Relaxed structures: NbSeO5

In NbSeO5, one Nb atom in 4 (6-fold site) was replaced by Sc, Ta or Bi. All runs used one cell of 28 atoms, in which the atoms and the lattice relaxed.

NbSeO5 (P1), relaxed in r2SCAN:
28
Lattice="2.704 -1.9288 -6.6817 4.8741 -5.6289 -0.0537 -5.5804 -5.7489 -0.0311" pbc="T T T"
O -1.321 -8.892 -6.587
O 3.906 -8.832 -6.598
O 1.116 -8.623 -5.562
O 1.469 -2.934 -5.52
Se -0.282 -9.571 -5.386
Se 0.071 -3.882 -5.343
O -2.364 -6.829 -5.16
O 2.863 -6.769 -5.171
O -0.9 -8.889 -3.957
O 4.327 -8.829 -3.968
O 0.051 -6.228 -3.967
O 5.278 -6.168 -3.978
Nb -1.354 -6.989 -3.377
Nb 3.873 -6.929 -3.388
O -2.625 -5.291 -3.063
O 2.602 -5.231 -3.074
O 2.006 -8.317 -2.504
O 2.359 -2.628 -2.462
Se 1.958 -9.82 -1.931
Se 2.311 -4.132 -1.888
O -0.975 -6.817 -1.515
O 4.252 -6.757 -1.526
O 0.449 -10.115 -1.318
O 0.803 -4.426 -1.276
O -1.845 -4.34 -0.593
O 3.382 -4.28 -0.604
Nb -0.703 -11.371 -0.085
Nb -0.349 -5.682 -0.043

NbSeO5 (P1), relaxed in r2SCAN+rVV10:
28
Lattice="2.6516 -1.8818 -6.6572 4.7365 -5.4536 -0.0819 -5.5777 -5.7039 -0.0462" pbc="T T T"
O -1.343 -8.779 -6.6
O 3.814 -8.653 -6.617
O 1.062 -8.484 -5.515
O 1.482 -2.905 -5.451
Se -0.321 -9.464 -5.38
Se 0.1 -3.886 -5.316
O -2.399 -6.702 -5.175
O 2.759 -6.577 -5.192
O -0.986 -8.793 -3.965
O 4.171 -8.668 -3.983
O 5.161 -6.025 -3.965
O 0.004 -6.15 -3.947
Nb -1.422 -6.896 -3.381
Nb 3.735 -6.77 -3.399
O -2.673 -5.194 -3.088
O 2.484 -5.068 -3.106
O 1.829 -8.059 -2.553
O 2.249 -2.48 -2.489
Se 1.763 -9.561 -1.975
Se 2.184 -3.982 -1.911
O -1.066 -6.726 -1.511
O 4.091 -6.6 -1.529
O 0.248 -9.866 -1.389
O 0.669 -4.287 -1.325
O -1.931 -4.259 -0.588
O 3.226 -4.134 -0.606
Nb -0.407 -5.581 -0.065
Nb -5.564 -5.707 -0.047

NbSeO5 (P1), relaxed in HSE06:
28
Lattice="2.8118 -1.9621 -6.7371 5.1353 -5.9458 0.0364 -5.5185 -5.7603 0.0584" pbc="T T T"
Nb 7.933 -7.9 -6.697
Nb 2.606 -7.807 -6.686
O 3.968 -9.228 -6.438
O -1.359 -9.135 -6.427
O 1.131 -8.655 -5.727
O 6.458 -8.747 -5.738
Se -0.167 -9.656 -5.327
Se 5.16 -9.748 -5.338
O 3.111 -7.065 -5.106
O -2.216 -6.972 -5.095
O 5.506 -6.296 -3.967
O 0.179 -6.204 -3.956
O 4.669 -9.019 -3.9
O -0.657 -8.927 -3.889
Nb 4.182 -7.134 -3.343
Nb -1.145 -7.041 -3.332
O 2.855 -5.507 -2.969
O -2.472 -5.414 -2.958
O 2.542 -2.906 -2.38
O 2.35 -8.76 -2.332
Se 2.605 -4.394 -1.794
Se -2.722 -4.301 -1.783
O 4.598 -7.015 -1.512
O -0.729 -6.922 -1.501
O 0.992 -10.6 -0.999
O 1.183 -4.747 -1.047
O 3.79 -4.492 -0.63
O -1.537 -4.399 -0.619

NbSeO5 (P1), relaxed in r2SCANh:
28
Lattice="2.7096 -1.9254 -6.6738 4.8804 -5.6326 -0.0512 -5.5631 -5.7315 -0.0214" pbc="T T T"
Nb 2.032 -13.279 -6.746
Nb 2.373 -7.597 -6.709
O 3.889 -8.856 -6.563
O -1.333 -8.905 -6.548
O 1.094 -8.562 -5.566
O 1.435 -2.88 -5.53
Se -0.266 -9.543 -5.365
Se 0.075 -3.861 -5.329
O -2.332 -6.816 -5.153
O 2.89 -6.767 -5.168
O 4.341 -8.818 -3.958
O 5.284 -6.161 -3.953
O -0.881 -8.868 -3.943
O 0.063 -6.211 -3.938
Nb -1.333 -6.974 -3.356
Nb 3.888 -6.925 -3.371
O 2.625 -5.229 -3.065
O -2.597 -5.279 -3.05
O 2.019 -8.322 -2.502
O 2.361 -2.64 -2.466
Se 1.99 -9.817 -1.924
Se 2.332 -4.135 -1.888
O -0.965 -6.812 -1.502
O 4.257 -6.762 -1.517
O 0.501 -10.131 -1.3
O 0.843 -4.449 -1.263
O -1.808 -4.319 -0.613
O 3.414 -4.27 -0.628

Sc substituting for Nb (6-fold site) in NbSeO5 (P1), 1 in 4, relaxed in r2SCAN:
28
Lattice="2.6968 -1.9773 -6.8009 4.9759 -5.5564 -0.0679 -5.5617 -5.5666 -0.1228" pbc="T T T"
O 4.013 -8.599 -6.872
O -1.099 -8.793 -6.699
O 1.461 -3.384 -5.869
O 1.321 -8.461 -5.685
Se -0.063 -3.961 -5.606
Se -0.134 -9.436 -5.509
O 3.11 -6.5 -5.363
O -2.43 -6.697 -5.217
O 4.41 -8.654 -4.242
O -0.739 -8.742 -4.076
O 0.022 -6.075 -4.106
Nb 3.557 -6.98 -3.673
Nb -1.441 -6.884 -3.674
O 5.186 -6.126 -3.206
O -2.657 -5.113 -3.122
O 2.522 -5.271 -3.033
O 2.172 -8.082 -2.596
O 2.526 -2.635 -2.536
Se 2.075 -9.615 -1.97
O 4.684 -6.695 -1.949
Se 2.36 -4.105 -1.88
O -0.955 -6.569 -1.628
O 0.793 -4.211 -1.35
O 0.597 -9.73 -1.318
O -1.779 -4.137 -0.671
O 3.379 -4.328 -0.611
Nb -0.311 -5.612 -0.265
Sc 0.044 -0.07 -0.001

Sc substituting for Nb (6-fold site) in NbSeO5 (P1), 1 in 4, relaxed in PBEsol:
28
Lattice="2.7338 -1.9834 -6.793 5.0843 -5.5904 -0.0471 -5.5419 -5.474 -0.1165" pbc="T T T"
O 4.114 -8.562 -6.864
Sc 2.753 -2.085 -6.773
O -1.074 -8.734 -6.665
O 1.459 -3.419 -5.868
O 1.408 -8.45 -5.721
Se -0.088 -3.972 -5.619
Se -0.074 -9.37 -5.489
O 3.193 -6.506 -5.333
O -2.386 -6.66 -5.186
O 4.504 -8.663 -4.23
O 0.05 -5.859 -4.149
O -0.596 -8.604 -4.041
Nb -1.349 -6.79 -3.665
Nb 3.667 -7.007 -3.647
O 5.285 -6.125 -3.186
O -2.644 -5.103 -3.109
O 2.606 -5.31 -3.004
O 2.297 -8.088 -2.564
O 2.645 -2.65 -2.52
Se 2.227 -9.632 -1.92
O 4.793 -6.698 -1.938
Se 2.471 -4.124 -1.851
O -0.856 -6.481 -1.669
O 0.89 -4.169 -1.311
O 0.746 -9.727 -1.245
O -1.707 -4.094 -0.65
O 3.497 -4.351 -0.57
Nb -0.219 -5.566 -0.256

Sc substituting for Nb (6-fold site) in NbSeO5 (P1), 1 in 4, relaxed in r2SCAN+rVV10:
28
Lattice="2.6457 -1.9385 -6.7691 4.8445 -5.4166 -0.0914 -5.5286 -5.5289 -0.1301" pbc="T T T"
O 3.943 -8.433 -6.884
Sc 2.687 -2.029 -6.762
O -1.107 -8.718 -6.689
O 1.476 -3.388 -5.78
O 1.287 -8.372 -5.64
Se -0.056 -3.967 -5.568
Se -0.159 -9.364 -5.485
O 3.015 -6.337 -5.386
O -2.431 -6.583 -5.222
O 4.254 -8.521 -4.238
O -0.795 -8.663 -4.064
O 0.027 -6.012 -4.086
Nb -1.46 -6.8 -3.67
Nb 3.427 -6.832 -3.688
O 5.074 -6.014 -3.209
O 2.438 -5.109 -3.063
O -2.678 -5.037 -3.137
O 2.007 -7.881 -2.615
O 2.428 -2.499 -2.538
Se 1.899 -9.415 -2
O 4.545 -6.569 -1.957
Se 2.251 -3.97 -1.89
O -1.005 -6.495 -1.631
O 0.415 -9.541 -1.368
O 0.678 -4.096 -1.393
O -1.847 -4.08 -0.655
O 3.244 -4.208 -0.603
Nb -0.353 -5.527 -0.276

Sc substituting for Nb (6-fold site) in NbSeO5 (P1), 1 in 4, relaxed in HSE06:
28
Lattice="2.7788 -2.0109 -6.8376 5.1863 -5.7514 -0.0157 -5.5458 -5.5363 -0.0864" pbc="T T T"
O 4.14 -8.794 -6.796
O -1.046 -8.816 -6.683
O 1.433 -3.326 -6.008
O 1.403 -8.525 -5.758
Se 5.127 -9.648 -5.651
Se -0.053 -9.45 -5.525
O 3.274 -6.691 -5.289
O -2.361 -6.765 -5.183
O 4.701 -8.761 -4.23
O -0.584 -8.736 -4.091
O 0.04 -6.042 -4.095
Nb -1.359 -6.917 -3.665
Nb 3.778 -7.144 -3.629
O 5.339 -6.194 -3.193
O -2.594 -5.197 -3.033
O 2.653 -5.511 -2.922
O 2.505 -8.349 -2.535
O 2.687 -2.846 -2.543
O 4.938 -6.818 -1.95
Se -2.773 -4.104 -1.852
Se 2.55 -4.287 -1.837
O -0.806 -6.627 -1.607
O 0.965 -9.922 -1.163
O 1.021 -4.355 -1.224
O -1.607 -4.186 -0.682
O 3.626 -4.463 -0.623
Nb -0.202 -5.706 -0.232
Sc -5.502 -5.58 -0.104

Sc substituting for Nb (6-fold site) in NbSeO5 (P1), 1 in 4, relaxed in r2SCANh:
28
Lattice="2.6946 -1.9754 -6.7908 4.9742 -5.5578 -0.065 -5.5447 -5.5544 -0.1196" pbc="T T T"
O 4.006 -8.599 -6.845
O -1.088 -8.77 -6.685
O 1.45 -3.362 -5.872
O 1.316 -8.445 -5.676
Se -0.061 -3.943 -5.595
Se -0.128 -9.415 -5.501
O 3.109 -6.499 -5.346
O -2.414 -6.683 -5.208
O 4.421 -8.639 -4.238
O -0.733 -8.727 -4.077
O 0.02 -6.071 -4.08
Nb 3.562 -6.973 -3.666
Nb -1.439 -6.875 -3.666
O 5.18 -6.115 -3.205
O -2.641 -5.109 -3.1
O 2.524 -5.28 -3.013
O 2.198 -8.09 -2.588
O 2.525 -2.651 -2.536
Se 2.092 -9.61 -1.96
O 4.692 -6.683 -1.954
Se 2.362 -4.111 -1.876
O -0.947 -6.568 -1.613
O 0.622 -9.721 -1.31
O 0.809 -4.221 -1.338
O -1.764 -4.136 -0.674
O 3.385 -4.328 -0.622
Nb -0.309 -5.61 -0.262
Sc 0.047 -0.064 -0.006

Ta substituting for Nb (6-fold site) in NbSeO5 (P1), 1 in 4, relaxed in r2SCAN:
28
Lattice="2.6999 -1.9455 -6.6734 4.8676 -5.6552 -0.0602 -5.5552 -5.7591 -0.0354" pbc="T T T"
O -1.295 -8.89 -6.59
O 3.922 -8.869 -6.596
O 1.14 -8.705 -5.557
O 1.494 -2.959 -5.514
Se -0.286 -9.612 -5.387
Se 0.087 -3.899 -5.334
O -2.348 -6.82 -5.152
O 2.853 -6.81 -5.166
O -0.887 -8.914 -3.96
O 4.342 -8.865 -3.968
O 0.074 -6.254 -3.969
O 5.274 -6.199 -3.991
Nb -1.35 -7.005 -3.41
Nb 3.868 -6.962 -3.405
O -2.615 -5.296 -3.059
O 2.605 -5.247 -3.082
O 2.016 -8.353 -2.487
O 2.362 -2.647 -2.445
Se 1.969 -9.862 -1.928
Se 2.31 -4.157 -1.891
O -0.975 -6.82 -1.528
O 4.245 -6.77 -1.54
O 0.449 -10.152 -1.324
O 0.805 -4.45 -1.273
O -1.845 -4.366 -0.571
O 3.38 -4.314 -0.599
Ta -0.686 -11.401 -0.109
Nb -0.347 -5.726 -0.053

Ta substituting for Nb (6-fold site) in NbSeO5 (P1), 1 in 4, relaxed in PBEsol:
28
Lattice="2.731 -1.9468 -6.6842 4.98 -5.685 -0.0299 -5.5427 -5.668 -0.0322" pbc="T T T"
O 3.995 -8.851 -6.586
O -1.268 -8.817 -6.594
O 1.209 -8.698 -5.596
O 1.5 -2.99 -5.568
Se -0.251 -9.565 -5.395
Se 0.055 -3.884 -5.359
O -2.325 -6.768 -5.126
O 2.928 -6.813 -5.128
O -0.804 -8.827 -3.954
O 0.102 -6.131 -4.008
O 5.354 -6.137 -4.019
O 4.472 -8.837 -3.949
Nb 3.971 -6.95 -3.414
Nb -1.297 -6.936 -3.428
O -2.603 -5.284 -3.032
O 2.669 -5.291 -3.043
O 2.188 -8.34 -2.448
O 2.472 -2.662 -2.419
Se 2.137 -9.852 -1.868
Se 2.414 -4.176 -1.848
O 4.388 -6.751 -1.553
O -0.88 -6.734 -1.552
O 0.607 -10.09 -1.236
O 0.9 -4.42 -1.201
O 3.508 -4.329 -0.555
O -1.766 -4.321 -0.541
Nb -0.289 -5.706 -0.039
Ta 4.977 -5.685 -0.047

Ta substituting for Nb (6-fold site) in NbSeO5 (P1), 1 in 4, relaxed in r2SCAN+rVV10:
28
Lattice="2.648 -1.8993 -6.6484 4.7293 -5.4792 -0.0903 -5.5559 -5.7163 -0.0514" pbc="T T T"
O -1.314 -8.768 -6.606
O 3.832 -8.688 -6.616
O 1.087 -8.568 -5.508
Se -0.328 -9.505 -5.387
O 1.511 -2.93 -5.444
Se 0.119 -3.903 -5.307
O -2.39 -6.694 -5.166
O 2.746 -6.619 -5.187
O -0.979 -8.823 -3.972
O 4.187 -8.707 -3.983
O 0.022 -6.186 -3.954
O 5.156 -6.06 -3.981
Nb -1.423 -6.915 -3.416
Nb 3.728 -6.805 -3.417
O -2.668 -5.204 -3.081
O 2.483 -5.087 -3.114
O 1.837 -8.099 -2.54
O 2.249 -2.501 -2.475
Se 1.771 -9.604 -1.973
Se 2.179 -4.009 -1.915
O -1.064 -6.731 -1.525
O 4.086 -6.613 -1.544
O 0.245 -9.901 -1.394
O 0.668 -4.31 -1.321
O -1.931 -4.286 -0.568
O 3.223 -4.166 -0.605
Ta -0.817 -11.189 -0.155
Nb -0.407 -5.628 -0.074

Ta substituting for Nb (6-fold site) in NbSeO5 (P1), 1 in 4, relaxed in HSE06:
28
Lattice="2.8069 -1.9745 -6.7258 5.1195 -5.993 0.0372 -5.5075 -5.815 0.0639" pbc="T T T"
O 3.968 -9.297 -6.427
O -1.355 -9.202 -6.404
O 1.337 -2.831 -5.752
O 1.139 -8.754 -5.702
Se 5.152 -9.817 -5.319
Se -0.173 -9.731 -5.296
O 3.095 -7.129 -5.098
O -2.209 -7.008 -5.069
O 5.5 -6.351 -3.977
O 0.199 -6.25 -3.952
O 4.657 -9.075 -3.889
O -0.653 -8.979 -3.868
Nb 4.17 -7.182 -3.361
Nb -1.144 -7.079 -3.359
O 2.863 -5.53 -2.98
O -2.46 -5.435 -2.958
O 2.324 -8.842 -2.288
O 2.527 -2.943 -2.345
Se 2.595 -4.439 -1.791
Se -2.718 -4.345 -1.769
O 4.57 -7.061 -1.52
O -0.752 -6.961 -1.502
O 1.176 -4.816 -1.051
O 0.971 -10.719 -1
O 3.776 -4.552 -0.617
O -1.551 -4.456 -0.589
Ta 5.107 -5.991 0.026
Nb -0.213 -5.918 0.043

Ta substituting for Nb (6-fold site) in NbSeO5 (P1), 1 in 4, relaxed in r2SCANh:
28
Lattice="2.7022 -1.946 -6.6604 4.8717 -5.6638 -0.058 -5.5343 -5.7458 -0.0293" pbc="T T T"
O -1.293 -8.898 -6.555
O 3.917 -8.878 -6.568
O 1.134 -8.672 -5.554
O 1.473 -2.935 -5.511
Se -0.268 -9.593 -5.365
Se 0.085 -3.884 -5.32
O 2.87 -6.811 -5.159
O -2.32 -6.813 -5.14
O 4.348 -8.862 -3.96
O 5.277 -6.208 -3.969
O -0.863 -8.897 -3.947
O 0.086 -6.244 -3.944
Nb -1.329 -6.993 -3.393
Nb 3.876 -6.965 -3.391
O 2.626 -5.248 -3.071
O -2.587 -5.286 -3.046
O 2.032 -8.365 -2.481
O 2.368 -2.661 -2.442
Se 1.995 -9.866 -1.921
Se 2.326 -4.164 -1.888
O -0.964 -6.817 -1.516
O 4.247 -6.781 -1.531
O 0.491 -10.171 -1.314
O 0.833 -4.468 -1.269
O -1.819 -4.356 -0.585
O 3.397 -4.318 -0.614
Ta -0.66 -11.397 -0.099
Nb -0.333 -5.717 -0.049

Bi substituting for Nb (6-fold site) in NbSeO5 (P1), 1 in 4, relaxed in r2SCAN:
28
Lattice="2.7442 -1.9175 -6.7186 4.9116 -5.6405 -0.0556 -5.5469 -5.6941 0.0105" pbc="T T T"
O 4.099 -8.6 -6.668
Bi 2.734 -2.061 -6.692
O -1.081 -9.018 -6.627
O 1.304 -8.575 -5.585
Se -0.069 -9.559 -5.355
Se -0.023 -3.901 -5.381
O 1.563 -3.311 -5.394
O 2.951 -6.639 -5.212
O -2.392 -6.631 -5.114
O -0.783 -8.799 -3.995
O 4.306 -8.782 -4.025
O 0.12 -6.148 -3.982
O 5.308 -6.14 -3.85
Nb -1.279 -6.939 -3.401
Nb 3.846 -6.906 -3.441
O -2.567 -5.255 -3.042
O 2.634 -5.219 -3.02
O 2.055 -8.294 -2.513
O 2.462 -2.605 -2.492
Se 2.016 -9.797 -1.923
Se 2.339 -4.087 -1.871
O 4.157 -6.918 -1.491
O -0.876 -6.73 -1.534
O 0.485 -10.038 -1.338
O 0.782 -4.31 -1.336
O -1.84 -4.303 -0.571
O 3.33 -4.25 -0.529
Nb -0.28 -5.596 -0.073

Bi substituting for Nb (6-fold site) in NbSeO5 (P1), 1 in 4, relaxed in PBEsol:
28
Lattice="2.7711 -1.9238 -6.721 4.9973 -5.6525 -0.0421 -5.5555 -5.6293 0.0055" pbc="T T T"
O 4.17 -8.579 -6.67
Bi 2.761 -2.081 -6.693
O -1.054 -8.966 -6.646
O 1.374 -8.597 -5.626
Se -0.039 -9.533 -5.368
Se -0.035 -3.901 -5.386
O 1.586 -3.391 -5.438
O 3.001 -6.653 -5.186
O -2.439 -6.611 -5.063
O -0.716 -8.719 -4.002
O 4.439 -8.739 -4.01
O 0.108 -6.029 -4.046
O 5.346 -6.03 -3.841
Nb -1.254 -6.885 -3.428
Nb 3.917 -6.887 -3.442
O -2.579 -5.256 -3.026
O 2.648 -5.256 -3.003
O 2.174 -8.28 -2.509
O 2.545 -2.614 -2.486
Se 2.136 -9.783 -1.889
Se 2.406 -4.099 -1.848
O -0.808 -6.662 -1.573
O 4.229 -6.925 -1.505
O 0.594 -9.962 -1.27
O 0.84 -4.271 -1.287
O -1.784 -4.277 -0.552
O 3.419 -4.252 -0.502
Nb -0.225 -5.588 -0.075

Bi substituting for Nb (6-fold site) in NbSeO5 (P1), 1 in 4, relaxed in r2SCAN+rVV10:
28
Lattice="2.6955 -1.8756 -6.6966 4.7955 -5.4912 -0.0747 -5.5173 -5.6315 0.0001" pbc="T T T"
O 4.027 -8.418 -6.678
Bi 2.69 -2.027 -6.666
O -1.087 -8.9 -6.633
O 1.269 -8.446 -5.544
Se -0.01 -3.896 -5.366
Se -0.094 -9.454 -5.348
O 1.571 -3.284 -5.338
O 2.865 -6.459 -5.22
O -2.38 -6.495 -5.134
O -0.841 -8.696 -4
O 4.167 -8.642 -4.035
O 0.11 -6.054 -3.957
O 5.22 -6.031 -3.841
Nb -1.307 -6.838 -3.399
Nb 3.736 -6.766 -3.445
O -2.588 -5.157 -3.06
O 2.552 -5.074 -3.031
O 1.912 -8.059 -2.543
O 2.365 -2.473 -2.515
Se 1.864 -9.563 -1.954
Se 2.239 -3.95 -1.883
O 4.034 -6.784 -1.491
O -0.93 -6.639 -1.527
O 0.327 -9.815 -1.395
O 0.679 -4.182 -1.368
O -1.904 -4.221 -0.562
O 3.21 -4.114 -0.527
Nb -0.319 -5.493 -0.082

Bi substituting for Nb (6-fold site) in NbSeO5 (P1), 1 in 4, relaxed in HSE06:
28
Lattice="2.8136 -1.9562 -6.7282 5.0894 -5.8758 0.0008 -5.5344 -5.7463 0.0551" pbc="T T T"
Bi 2.793 -2.1 -6.701
O 4.205 -8.844 -6.589
O -1.068 -9.148 -6.542
O 1.361 -8.714 -5.639
O 1.539 -3.358 -5.518
Se 5.036 -9.742 -5.38
Se -0.007 -9.656 -5.318
O 3.092 -6.883 -5.157
O -2.37 -6.804 -5.045
O -0.635 -8.869 -3.954
O 4.565 -8.917 -3.978
O 0.138 -6.194 -3.986
O 5.421 -6.226 -3.86
Nb 4.039 -7.072 -3.408
Nb -1.189 -7.03 -3.362
O -2.507 -5.389 -2.957
O 2.76 -5.453 -2.934
O 2.314 -8.657 -2.404
O 2.631 -2.83 -2.416
Se -2.799 -4.268 -1.804
Se 2.507 -4.303 -1.801
O 4.414 -7.09 -1.484
O -0.739 -6.839 -1.522
O 0.798 -10.382 -1.152
O 0.973 -4.5 -1.225
O -1.691 -4.413 -0.566
O 3.529 -4.483 -0.501
Nb -0.194 -5.737 -0.025

Bi substituting for Nb (6-fold site) in NbSeO5 (P1), 1 in 4, relaxed in r2SCANh:
28
Lattice="2.7399 -1.916 -6.7013 4.9078 -5.6442 -0.0516 -5.5221 -5.68 0.0143" pbc="T T T"
Bi 2.726 -2.056 -6.674
O -1.084 -9.003 -6.592
O 4.092 -8.595 -6.639
O 1.293 -8.551 -5.577
Se -0.024 -3.884 -5.368
O 1.547 -3.282 -5.385
Se -0.066 -9.536 -5.336
O 2.953 -6.637 -5.196
O -2.357 -6.624 -5.114
O -0.766 -8.78 -3.981
O 4.302 -8.775 -4.015
O 0.127 -6.137 -3.956
O 5.301 -6.152 -3.844
Nb -1.263 -6.925 -3.382
Nb 3.846 -6.905 -3.428
O -2.546 -5.248 -3.026
O 2.647 -5.218 -3.002
O 2.068 -8.301 -2.499
O 2.467 -2.616 -2.479
Se 2.031 -9.798 -1.913
Se 2.346 -4.092 -1.861
O 4.171 -6.904 -1.481
O -0.863 -6.725 -1.522
O 0.515 -10.054 -1.328
O 0.801 -4.318 -1.327
O -1.821 -4.296 -0.579
O 3.334 -4.259 -0.532
Nb -0.274 -5.587 -0.067
